Relaxed structures: WMoS4

Biaxial strain was applied to WMoS4 in the (0001) plane. Positive strain is tensile. The atoms and the rest of the lattice relaxed, so that the only stress is the imposed one.

WMoS4 (P-6m2), +4.5% biaxial strain in the (0001) plane, relaxed in PBE+D3(BJ) (VASP):
{"group": "P-6m2", "cell": {"a": 3.293, "c": 11.932}, "sites": [["Mo", "1e", "2/3", "1/3", 0], ["S", "2h", "1/3", "2/3", 0.1274], ["S", "2i", "2/3", "1/3", 0.3719], ["W", "1d", "1/3", "2/3", 0.5]]}

WMoS4 (P-6m2), +4.5% biaxial strain in the (0001) plane, other dimensions held, relaxed in PBE+D3(BJ) (VASP):
{"group": "P-6m2", "cell": {"a": 3.293, "c": 12.101}, "sites": [["Mo", "1e", "2/3", "1/3", 0], ["S", "2h", "1/3", "2/3", 0.1258], ["S", "2i", "2/3", "1/3", 0.3736], ["W", "1d", "1/3", "2/3", 0.5]]}
